Computed properties of CuNbS3 (R3c)

This crystal was built from LiNbS3 (R3c; itself made from NaNbO3 by substitution) by replacing Li by Cu.

The geometry is from PBEsol (420 eV cutoff) under symmetry constraints. Values from the machine-learned potential MACE-MPA-0+D3(BJ) follow a separate relaxation.

Computing times, on virtual CPUs of a shared Intel Xeon (Granite Rapids) server
Method | k-points | One run
PBEsol | 5×5×5 | 63 s on 1 CPU
MACE-MPA-0+D3(BJ) | n/a | under 1 s on 1 CPU
One run is the wall time to compute the 10-atom cell from scratch, at fixed geometry with those k-points, plus any analysis of its bands, orbitals and charges, which differs between methods.

A machine-learned potential finds that this structure, once disturbed, distorts and gains at least 21 meV per atom. The formation energy's elemental references include the S8 molecule.

{"space_group": "R3c (No. 161, hexagonal axes)", "abc_angstrom": [6.109, 6.109, 16.674], "angles": [90, 90, 120], "sites": [["Cu", "6a", 0, 0, 0.3038], ["S", "18b", 0.0094, 0.3317, 0.0806], ["Nb", "6a", 0, 0, 0.4829]]}

Property | Method and value
Band gap (eV) | PBEsol gives 0.18
Formation energy (eV/atom) | PBEsol gives −0.620, MACE-MPA-0+D3(BJ) gives −0.629
Volume per atom (Å³) | PBEsol gives 17.97, MACE-MPA-0+D3(BJ) gives 17.78
Highest TO phonon at Γ (cm⁻¹) | PBEsol gives 439, MACE-MPA-0+D3(BJ) gives 392

At 0 K, PBEsol finds a vibration that is very soft or unstable.